Relaxed structures from a DFT study of Ti on Ga's site in GaP (F-43m)

They can include metastable forms and reference structures, such as a clean host or a free molecule. Learned potentials proposed many of the starting structures, and made any amorphous part.

A periodic cell (Ga26P27Ti, charge -3, net moment 2 μB), relaxed in HSE06:
54
Lattice="-8.178 0 8.178 0 8.178 8.178 -8.178 8.178 0" pbc="T T T"
P -4.087 4.091 4.091
P -6.81 6.815 4.072
P -9.541 9.538 4.08
Ga -8.166 8.17 5.439
Ga -5.457 5.455 5.458
Ga -2.717 8.164 5.458
Ga -10.896 10.891 5.46
P -6.805 4.086 6.818
P -9.541 6.83 6.82
P -4.071 6.802 6.823
P -12.279 9.538 6.813
P -6.802 9.543 6.812
P -9.534 12.273 6.82
Ti -8.23 0.108 8.128
Ga -8.179 5.439 8.177
Ga -10.92 8.172 8.192
Ga -5.434 8.166 8.174
Ga -13.634 10.894 8.218
Ga -8.172 10.894 8.182
Ga -10.874 13.628 8.222
P -9.539 4.087 9.549
P -12.287 6.813 9.545
P -6.813 6.821 9.539
P -4.074 9.54 9.546
P -12.269 12.272 9.541
P -6.814 12.277 9.543
P -9.515 14.986 9.526
P -9.542 9.544 9.554
P -14.959 9.57 9.579
Ga -10.899 5.456 10.899
Ga -13.644 8.198 10.892
Ga -8.18 8.165 10.919
Ga -16.318 10.896 10.902
Ga -10.913 10.901 10.926
Ga -5.456 10.889 10.899
Ga -13.626 13.618 10.906
Ga -8.206 13.638 10.881
Ga -10.875 16.306 10.881
P -9.532 6.803 12.283
P -12.262 9.53 12.272
P -6.81 9.54 12.279
P -14.989 12.27 12.264
P -9.536 12.28 12.269
P -12.261 15.004 12.272
Ga -13.607 10.902 13.622
Ga -8.192 10.913 13.619
Ga -10.899 13.613 13.635
Ga -16.312 13.626 13.653
Ga -13.657 16.305 13.656
P -9.635 9.636 14.894
P -12.265 12.283 15.002
P -15.015 14.987 15.014
Ga -10.912 10.913 16.338
Ga -13.66 13.641 16.326

A periodic cell (Ga26P27Ti, charge +1), relaxed in DD-RSH-CAM:
54
Lattice="-8.178 0 8.178 0 8.178 8.178 -8.178 8.178 0" pbc="T T T"
Ga -2.729 2.738 0.029
Ga -5.419 5.428 0.025
Ga -5.452 2.738 2.727
Ga -0.028 2.743 2.732
Ga -2.731 5.459 2.731
Ga -5.44 8.175 2.737
Ga -2.753 0.046 2.752
Ga -8.157 5.429 2.758
P -4.089 4.093 4.09
P -6.815 6.825 4.092
P -9.536 9.546 4.1
Ga -5.426 0.046 5.425
Ga -2.726 2.738 5.449
Ga -0.025 5.43 5.42
Ga -5.449 5.46 5.445
Ga -2.732 8.175 5.446
Ga -8.154 2.737 5.45
Ga -10.896 5.46 5.461
Ga -8.178 8.181 5.46
Ga -5.458 10.902 5.459
P -6.815 4.106 6.812
P -9.539 6.82 6.817
P -4.096 6.825 6.813
P -12.253 9.547 6.817
P -6.816 9.542 6.817
P -9.536 12.265 6.819
Ga -5.444 2.743 8.146
Ga -2.759 5.43 8.149
Ga -8.178 5.464 8.177
Ga -10.896 8.182 8.178
Ga -5.46 8.181 8.178
Ga -8.178 10.899 8.178
Ti -8.165 16.262 8.191
P -9.541 4.107 9.542
P -12.261 6.824 9.542
P -6.818 6.82 9.54
P -15.013 9.547 9.516
P -9.539 9.543 9.54
P -4.102 9.547 9.538
P -12.275 12.259 9.548
P -6.82 12.266 9.538
P -9.587 14.969 9.578
Ga -5.46 5.461 10.895
Ga -8.178 8.182 10.896
Ga -10.897 10.901 10.898
P -9.541 6.824 12.262
P -6.819 9.547 12.257
P -12.264 9.556 12.27
P -14.985 12.259 12.258
P -9.548 12.257 12.279
P -12.266 14.987 12.268
P -9.508 9.53 15.031
P -12.255 12.257 14.987
P -14.951 14.969 14.951

A periodic cell (Ga26P27Ti, net moment 1 μB), relaxed in DD-RSH-CAM:
54
Lattice="-8.178 0 8.178 0 8.178 8.178 -8.178 8.178 0" pbc="T T T"
Ga -2.742 0.018 2.736
Ga -5.457 2.732 2.729
P -4.09 4.097 4.09
P -6.814 6.826 4.072
P -9.536 9.545 4.087
Ga -5.437 0.017 5.442
Ga -2.723 2.732 5.449
Ga -5.459 5.465 5.445
Ga -8.176 8.18 5.448
Ga -8.182 2.728 5.461
Ga -10.899 5.454 5.452
Ga -5.451 10.904 5.453
P -6.814 4.098 6.809
P -9.54 6.82 6.815
P -4.09 6.822 6.806
P -12.261 9.55 6.817
P -6.816 9.542 6.815
P -9.543 12.273 6.817
Ga -10.897 2.73 8.181
Ga -5.454 2.737 8.173
Ga -13.593 5.427 8.179
Ga -2.761 5.433 8.173
Ga -8.178 5.455 8.177
Ga -10.905 8.18 8.18
Ga -5.452 8.18 8.177
Ga -8.177 10.91 8.178
Ti -8.167 16.268 8.187
P -9.542 4.099 9.546
P -12.267 6.82 9.549
P -6.817 6.819 9.542
P -9.538 9.543 9.54
P -14.986 9.573 9.533
P -4.095 9.551 9.54
P -12.279 12.257 9.541
P -6.813 12.274 9.54
P -9.616 14.948 9.574
Ga -8.179 2.733 10.899
Ga -10.899 5.465 10.911
Ga -5.456 5.455 10.904
Ga -13.628 8.204 10.898
Ga -8.179 8.181 10.908
Ga -10.905 10.903 10.903
Ga -8.184 13.623 10.912
P -9.54 6.825 12.282
P -12.264 9.543 12.27
P -6.82 9.547 12.271
P -14.996 12.261 12.265
P -9.538 12.258 12.271
P -12.266 14.999 12.268
Ga -8.176 5.446 13.622
Ga -10.9 8.202 13.638
P -9.54 9.559 15.011
P -12.249 12.252 14.993
P -14.919 14.944 14.959

A periodic cell (Ga26P27Ti, charge -1, net moment 2 μB), relaxed in DD-RSH-CAM:
54
Lattice="-8.178 0 8.178 0 8.178 8.178 -8.178 8.178 0" pbc="T T T"
P -4.092 4.093 4.091
P -6.811 6.818 4.074
P -9.542 9.542 4.083
Ga -8.177 8.177 5.442
Ga -5.456 5.466 5.455
Ga -10.898 10.905 5.454
P -6.808 4.086 6.811
P -9.545 6.816 6.816
P -4.076 6.818 6.814
P -12.271 9.545 6.81
P -6.813 9.54 6.814
P -9.541 12.277 6.816
Ga -8.176 5.448 8.176
Ga -10.916 8.181 8.18
Ga -5.443 8.178 8.179
Ga -13.633 10.901 8.196
Ga -8.175 10.914 8.178
Ga -10.908 13.627 8.202
Ti -8.175 16.329 8.181
P -9.543 4.092 9.545
P -12.279 6.813 9.543
P -6.814 6.814 9.546
P -9.54 9.543 9.541
P -4.082 9.543 9.544
P -12.273 12.261 9.535
P -6.814 12.279 9.543
P -14.961 9.585 9.575
P -9.581 14.949 9.582
Ga -10.902 5.463 10.903
Ga -13.628 8.213 10.902
Ga -8.177 8.181 10.915
Ga -16.34 10.904 10.9
Ga -10.908 10.91 10.908
Ga -5.456 10.903 10.899
Ga -13.623 13.629 10.91
Ga -8.204 13.625 10.91
Ga -10.901 16.337 10.901
P -9.54 6.815 12.279
P -12.267 9.546 12.27
P -6.81 9.545 12.276
P -14.999 12.263 12.259
P -9.536 12.26 12.275
P -12.265 15.01 12.268
Ga -10.901 8.21 13.63
Ga -13.627 10.913 13.627
Ga -8.197 10.902 13.636
Ga -16.332 13.625 13.627
Ga -10.909 13.628 13.624
Ga -13.632 16.337 13.634
P -9.574 9.582 14.961
P -12.256 12.261 14.999
P -14.952 14.948 14.952
Ga -10.898 10.903 16.339
Ga -13.625 13.624 16.33

A periodic cell (Ga26P27Ti, charge -2, net moment 3 μB), relaxed in DD-RSH-CAM:
54
Lattice="-8.178 0 8.178 0 8.178 8.178 -8.178 8.178 0" pbc="T T T"
P -4.086 4.091 4.09
P -6.814 6.816 4.08
P -9.538 9.544 4.09
Ga -10.898 5.45 5.458
Ga -5.463 5.456 5.458
Ga -8.167 8.177 5.452
Ga -10.893 10.903 5.464
P -6.81 4.086 6.811
P -9.536 6.826 6.823
P -4.08 6.808 6.813
P -12.269 9.543 6.819
P -6.807 9.552 6.813
P -9.535 12.282 6.821
Ga -8.175 5.443 8.181
Ga -10.905 8.177 8.189
Ga -5.446 8.177 8.171
Ga -13.639 10.905 8.206
Ga -8.173 10.908 8.182
Ga -10.898 13.624 8.201
Ti -8.177 16.333 8.179
P -9.545 4.084 9.547
P -12.279 6.815 9.541
P -6.813 6.828 9.537
P -4.085 9.546 9.543
P -9.543 9.551 9.549
P -12.276 12.268 9.539
P -6.817 12.289 9.539
P -14.957 9.584 9.58
P -9.582 14.949 9.583
Ga -10.898 5.458 10.893
Ga -5.455 5.45 10.9
Ga -13.644 8.193 10.895
Ga -8.183 8.175 10.909
Ga -16.328 10.905 10.899
Ga -10.907 10.907 10.913
Ga -5.462 10.907 10.894
Ga -8.198 13.629 10.903
Ga -10.897 16.339 10.903
P -9.543 6.811 12.275
P -12.267 9.533 12.266
P -6.813 9.547 12.268
P -14.992 12.271 12.254
P -9.542 12.271 12.28
P -12.266 15.008 12.268
Ga -10.895 8.188 13.636
Ga -13.625 10.907 13.622
Ga -8.203 10.905 13.635
Ga -16.334 13.623 13.628
Ga -13.635 16.34 13.633
P -14.957 14.95 14.946
P -9.58 9.581 14.951
P -12.258 12.27 14.994
Ga -10.896 10.904 16.329
Ga -13.639 13.631 16.333

A periodic cell (Ga26P27Ti, charge -3, net moment 2 μB), relaxed in DD-RSH-CAM:
54
Lattice="-8.178 0 8.178 0 8.178 8.178 -8.178 8.178 0" pbc="T T T"
Ga -5.468 8.186 2.717
P -4.088 4.086 4.09
P -6.815 6.816 4.078
P -9.534 9.545 4.08
Ga -8.165 8.173 5.449
Ga -10.9 5.449 5.458
Ga -5.458 5.455 5.455
Ga -2.716 8.174 5.456
Ga -10.898 10.884 5.46
Ga -8.153 13.619 5.466
P -6.807 4.093 6.808
P -9.534 6.829 6.823
P -4.074 6.809 6.818
P -12.281 9.543 6.823
P -6.799 9.556 6.806
P -9.538 12.268 6.818
Ti -8.195 0.04 8.161
Ga -8.174 5.439 8.182
Ga -10.908 8.172 8.19
Ga -5.443 8.171 8.169
Ga -13.64 10.907 8.212
Ga -8.172 10.893 8.183
Ga -10.883 13.619 8.204
Ga -5.474 13.627 8.157
P -12.282 6.817 9.54
P -6.814 6.832 9.54
P -4.073 9.541 9.54
P -12.27 12.277 9.539
P -6.813 12.276 9.543
P -9.543 14.958 9.549
P -9.547 4.092 9.551
P -14.954 9.584 9.583
P -9.55 9.555 9.555
Ga -5.453 5.447 10.9
Ga -10.903 5.456 10.897
Ga -8.185 8.171 10.912
Ga -16.322 10.907 10.899
Ga -10.912 10.908 10.923
Ga -5.458 10.886 10.897
Ga -8.196 13.626 10.89
Ga -10.878 16.318 10.887
P -9.539 6.808 12.278
P -12.266 9.53 12.267
P -6.814 9.544 12.278
P -14.992 12.281 12.259
P -9.541 12.286 12.278
P -12.266 15.015 12.267
Ga -13.615 10.908 13.617
Ga -8.201 10.91 13.628
Ga -13.652 16.318 13.651
P -9.603 9.607 14.928
P -12.26 12.283 14.996
P -14.99 14.959 14.986
Ga -10.902 10.911 16.332
